Computed properties of Li2MgGa (Fm-3m)

Li2MgGa was modelled from Li2MgIn (Fm-3m) by replacing In by Ga.

r2SCAN: meta-GGA DFT (our DFT code), gave the structure
HSE06: hybrid DFT (our DFT code), relaxed for itself

Computing times, on virtual CPUs of a shared AMD EPYC server
Method | k-points | One run
r2SCAN (our DFT code) | 10×10×10 | 16 s on 1 CPU
LAK (VASP) | 10×10×10 | not given
HSE06 (our DFT code) | 8×8×8 | 26 s on 2 CPUs
HSE12s (our DFT code) | 8×8×8 | 24 s on 2 CPUs
One run is the wall time to compute the 4-atom cell from scratch, at fixed geometry with those k-points, plus any analysis of its bands, orbitals and charges, which differs between methods.

The plasma energy is the unscreened one, from the bands' slopes on the Fermi surface, which was sampled on a fine grid of its own, and not on the k-mesh. It is not the plasmon's energy, which is shifted by transitions between bands. Among metals that have been measured, Drude fits to optical data mostly come within 10% of such values for simple and noble metals. They are up to about 40% lower for transition metals and their compounds, and lower still for strongly correlated ones. The resistivity is only the part that phonons cause in a perfect, ordered crystal, by the Boltzmann equation with harmonic phonons and no thermal expansion. ABINIT's is scaled to our DFT code's PBEsol plasma energy. In tests, half of 74 compounds measured 1.1 to 2 times r2SCAN's value, or 1.2 to 2.1 times PBEsol's, in part from their defects. A quarter measured more, carbides often several times as much, and a few about a third less than was computed. HSE06 tends to make a metal's bands too wide and its moments too large, so a GGA is often nearer to measurement.

data_Li2MgGa
_symmetry_space_group_name_H-M 'Fm-3m'
_symmetry_Int_Tables_number 225
_cell_length_a 6.398
_cell_length_b 6.398
_cell_length_c 6.398
_cell_angle_alpha 90
_cell_angle_beta 90
_cell_angle_gamma 90
loop_
_atom_site_label
_atom_site_fract_x
_atom_site_fract_y
_atom_site_fract_z
Li1 0.25 0.25 0.25
Mg1 0 0 0
Ga1 0 0 0.5

At 0 K, r2SCAN finds no imaginary vibration in a supercell of 256 atoms.

Method | Formation energy (eV/atom) | Volume per atom (Å³) | Resistivity from phonons at 300 K (mean over directions), in μΩ cm | Drude plasma energy (mean over directions), in eV
r2SCAN | −0.209 | 16.37 | 10.57 | 6.78
HSE06 | −0.208 | 16.54 | n/a | n/a

It has no band gap in r2SCAN, and the states at the Fermi level are mainly Ga p. It has none in HSE06 or HSE12s either.